Crystal record: SrCuPtSn2 (I-4m2)

This crystal was derived from SrCuPtGe2 (I-4m2) by replacing Ge by Sn.

The geometry is from r2SCAN (500 eV cutoff) under symmetry constraints. Values from the hybrid HSE06 follow a separate relaxation.

Computing times, on virtual CPUs of a shared AMD EPYC server
Method | k-points | One run
r2SCAN | 10×10×10 | 1.8 min on 1 CPU
r2SCAN+SOC | 10×10×10 | 2.2 min on 2 CPUs
HSE06 | 8×8×8 | 2.2 min on 8 CPUs
One run is the wall time to compute the 5-atom cell from scratch, at fixed geometry with those k-points, plus any analysis of its bands, orbitals and charges, which differs between methods.

A machine-learned potential finds that this structure, once disturbed, distorts and gains at least 62 meV per atom. The plasma energy is the unscreened one, from the bands' slopes on the Fermi surface, which was sampled on a fine grid of its own, and not on the k-mesh. It is not the plasmon's energy, which is shifted by transitions between bands. Among metals that have been measured, Drude fits to optical data mostly come within 10% of such values for simple and noble metals. They are up to about 40% lower for transition metals and their compounds, and lower still for strongly correlated ones. The mean over directions is a root mean square. Spin-orbit coupling can matter with Pt: in tests on metals with 5d elements, it lowered the plasma energy by 5% typically and 17% at most. The product ρλ of resistivity and mean free path follows from the Fermi surface alone, which was sampled on a fine grid of its own, and not on the k-mesh. It assumes one mean free path λ for all electrons, and gives neither ρ nor λ by itself. The smaller it is, the less resistivity a thin film's or wire's surfaces add. As a guide to real films it is rough: among metals that have been measured, fits to resistivity against thickness match it for some, and are larger for most, at times tenfold. The mean over directions is a harmonic one. Spin-orbit coupling can matter with Pt: in tests on W and Pt, it raised ρλ by 10 to 25%. HSE06 tends to make a metal's bands too wide and its moments too large, so a GGA is often nearer to measurement.

The crystal is tetragonal (I-4m2). Its primitive cell in extended XYZ format, in Å:
5
Lattice="0 -4.6173 0 -4.6173 0 0 2.3086 -2.3086 -5.4632" pbc="T T T"
Cu -2.309 -4.617 -2.732
Sn -2.309 -2.309 -1.466
Sn 0 -4.617 -3.998
Sr 0 0 0
Pt 0 -2.309 -2.732

At 0 K, PBEsol in a DFT program finds it unstable, with imaginary vibration at the zone centre (down to 53i cm⁻¹).

Formation energy (eV/atom): r2SCAN gives −0.551, HSE06 gives −0.577
Volume per atom (Å³): r2SCAN gives 23.29, HSE06 gives 23.40
Drude plasma energy (mean over directions), in eV: r2SCAN gives 5.44
Resistivity times mean free path, ρλ (mean over directions), in 10⁻¹⁶ Ω m²: r2SCAN gives 13.4

It has no band gap in r2SCAN. It has none in HSE06 either.